Relaxed structures: La2O2S

Biaxial strain was applied to La2O2S in the (0001) plane. Positive strain is tensile. The atoms and the rest of the lattice relaxed, so that the only stress is the imposed one.

La2O2S (P-3m1), relaxed in optB86b-vdW (VASP):
{"group": "P-3m1", "cell": {"a": 4.039, "c": 6.924}, "sites": [["La", "2d", "1/3", "2/3", 0.2206], ["O", "2d", "1/3", "2/3", 0.8712], ["S", "1b", 0, 0, 0.5]]}

La2O2S (P-3m1), +1.5% biaxial strain in the (0001) plane, relaxed in r2SCAN (VASP):
{"group": "P-3m1", "cell": {"a": 4.115, "c": 6.866}, "sites": [["La", "2d", "1/3", "2/3", 0.2191], ["O", "2d", "1/3", "2/3", 0.8721], ["S", "1b", 0, 0, 0.5]]}

La2O2S (P-3m1), +1.5% biaxial strain in the (0001) plane, relaxed in optB86b-vdW (VASP):
{"group": "P-3m1", "cell": {"a": 4.1, "c": 6.833}, "sites": [["La", "2d", "1/3", "2/3", 0.2204], ["O", "2d", "1/3", "2/3", 0.8708], ["S", "1b", 0, 0, 0.5]]}

La2O2S (P-3m1), +1.5% biaxial strain in the (0001) plane, relaxed in LDA (CP2K):
{"group": "P-3m1", "cell": {"a": 4.066, "c": 6.75}, "sites": [["La", "2d", "1/3", "2/3", 0.221], ["O", "2d", "1/3", "2/3", 0.8704], ["S", "1b", 0, 0, 0.5]]}

La2O2S (P-3m1), +3% biaxial strain in the (0001) plane, relaxed in r2SCAN (VASP):
{"group": "P-3m1", "cell": {"a": 4.176, "c": 6.778}, "sites": [["La", "2d", "1/3", "2/3", 0.2189], ["O", "2d", "1/3", "2/3", 0.8722], ["S", "1b", 0, 0, 0.5]]}

La2O2S (P-3m1), +3% biaxial strain in the (0001) plane, relaxed in optB86b-vdW (VASP):
{"group": "P-3m1", "cell": {"a": 4.16, "c": 6.741}, "sites": [["La", "2d", "1/3", "2/3", 0.2204], ["O", "2d", "1/3", "2/3", 0.8704], ["S", "1b", 0, 0, 0.5]]}

La2O2S (P-3m1), +3% biaxial strain in the (0001) plane, relaxed in LDA (CP2K):
{"group": "P-3m1", "cell": {"a": 4.126, "c": 6.66}, "sites": [["La", "2d", "1/3", "2/3", 0.2211], ["O", "2d", "1/3", "2/3", 0.8696], ["S", "1b", 0, 0, 0.5]]}

La2O2S (P-3m1), +4.5% biaxial strain in the (0001) plane, relaxed in r2SCAN (VASP):
{"group": "P-3m1", "cell": {"a": 4.237, "c": 6.689}, "sites": [["La", "2d", "1/3", "2/3", 0.219], ["O", "2d", "1/3", "2/3", 0.8723], ["S", "1b", 0, 0, 0.5]]}

La2O2S (P-3m1), +4.5% biaxial strain in the (0001) plane, relaxed in optB86b-vdW (VASP):
{"group": "P-3m1", "cell": {"a": 4.221, "c": 6.649}, "sites": [["La", "2d", "1/3", "2/3", 0.2206], ["O", "2d", "1/3", "2/3", 0.8701], ["S", "1b", 0, 0, 0.5]]}

La2O2S (P-3m1), +4.5% biaxial strain in the (0001) plane, relaxed in LDA (CP2K):
{"group": "P-3m1", "cell": {"a": 4.186, "c": 6.567}, "sites": [["La", "2d", "1/3", "2/3", 0.2214], ["O", "2d", "1/3", "2/3", 0.8687], ["S", "1b", 0, 0, 0.5]]}

La2O2S (P-3m1), +4.5% biaxial strain in the (0001) plane, other dimensions held, relaxed in r2SCAN (VASP):
{"group": "P-3m1", "cell": {"a": 4.237, "c": 6.955}, "sites": [["La", "2d", "1/3", "2/3", 0.2153], ["O", "2d", "1/3", "2/3", 0.8763], ["S", "1b", 0, 0, 0.5]]}

La2O2S (P-3m1), +4.5% biaxial strain in the (0001) plane, other dimensions held, relaxed in optB86b-vdW (VASP):
{"group": "P-3m1", "cell": {"a": 4.221, "c": 6.924}, "sites": [["La", "2d", "1/3", "2/3", 0.2167], ["O", "2d", "1/3", "2/3", 0.8744], ["S", "1b", 0, 0, 0.5]]}

La2O2S (P-3m1), +4.5% biaxial strain in the (0001) plane, other dimensions held, relaxed in LDA (CP2K):
{"group": "P-3m1", "cell": {"a": 4.186, "c": 6.84}, "sites": [["La", "2d", "1/3", "2/3", 0.2175], ["O", "2d", "1/3", "2/3", 0.8734], ["S", "1b", 0, 0, 0.5]]}
